Co3Cu7Sb3 (P63)

The starting structure is that of Cu10Sn3 (P63), with the Cu on one of its sites replaced by Co, and Sn replaced by Sb.

Method
VASP relaxed the atoms and the lattice in PBE, with PBE PAW potentials (Co, Cu, Sb), a 520 eV cutoff, Gaussian smearing of 0.1 eV and 4×4×4 k-points along the computed cell's own vectors. The spins are collinear and spin–orbit coupling is left out, so no moment has an orbital part. An atom's moment is the part within a sphere round it, so the atoms' moments needn't add up to the cell's. In a test, a search of spin orders like the one below ended with antiparallel spins for three in four known antiferromagnets, and with parallel ones for seven in eight ferromagnets.

Computing times, on virtual CPUs of a shared Intel Xeon server
Method | k-points | Work | Runs | Total CPU time
PBE (VASP) | 4×4×4 | 1 cell of 26 atoms, relaxed | 5 | 6.1 h
A total includes any relaxation, mostly from another method's geometry, and further runs for band edges, spin states, other properties or references, whose cells and meshes can differ.

The PBE formation energy is against the pure elements, each relaxed by the same method, and has no fitted corrections. In a test on known compounds, such values lay typically 0.05 eV per atom from measured enthalpies, and over 0.18 in one case of ten.

Results
Net spin moment of the 26-atom cell: PBE gives 1.41 μB
Formation energy: PBE gives 0.116 eV/atom
Volume: PBE gives 13.86 Å³ per atom

In PBE the state given has parallel spins, and no gap or one of under 0.1 eV. Its spins started with sizes of 2.5 μB on Co. The crystal was first relaxed from a start with parallel spins, and two other patterns of signs were then tried at that geometry. The first state is the one given. The nearest other had antiparallel spins that cancel, and lay within 1 meV per atom of Co of it, above or below. So small a difference leaves the true order open. The relaxation kept the symmetry of the atoms and their starting spins. Any distortions of under 0.02 Å were then averaged out.

As the formation energy is positive, the crystal is unstable against its elements in this method.

Structure
The crystal is hexagonal (P63). Its 26-atom cell in JSON:
{"lattice_angstrom": [[7.2439, 0.0, 0.0], [-3.622, 6.2734, 0.0], [0.0, 0.0, 7.9315]], "species": ["Co", "Co", "Co", "Co", "Co", "Co", "Cu", "Cu", "Cu", "Cu", "Cu", "Cu", "Cu", "Cu", "Cu", "Cu", "Cu", "Cu", "Cu", "Cu", "Sb", "Sb", "Sb", "Sb", "Sb", "Sb"], "fractional": [[0.3224, 0.349, 0.9141], [0.0266, 0.6776, 0.9141], [0.9734, 0.3224, 0.4141], [0.6776, 0.651, 0.4141], [0.651, 0.9734, 0.9141], [0.349, 0.0266, 0.4141], [0.3333, 0.6667, 0.0595], [0.0, 0.0, 0.988], [0.3333, 0.6667, 0.7466], [0.6701, 0.6446, 0.0811], [0.6667, 0.3333, 0.2466], [0.6667, 0.3333, 0.5595], [0.6667, 0.3333, 0.9225], [0.3333, 0.6667, 0.4225], [0.9745, 0.3299, 0.0811], [0.3554, 0.0255, 0.0811], [0.0255, 0.6701, 0.5811], [0.6446, 0.9745, 0.5811], [0.3299, 0.3554, 0.5811], [0.0, 0.0, 0.488], [0.977, 0.2974, 0.75], [0.7026, 0.6795, 0.75], [0.023, 0.7026, 0.25], [0.2974, 0.3205, 0.25], [0.3205, 0.023, 0.75], [0.6795, 0.977, 0.25]]}

Spin moments in μB, in the same order of atoms:
PBE: 0.25 0.25 0.25 0.25 0.25 0.25 0.01 0.00 0.00 0.00 0.00 0.01 0.00 0.00 0.00 0.00 0.00 0.00 0.00 0.00 0.00 0.00 0.00 0.00 0.00 0.00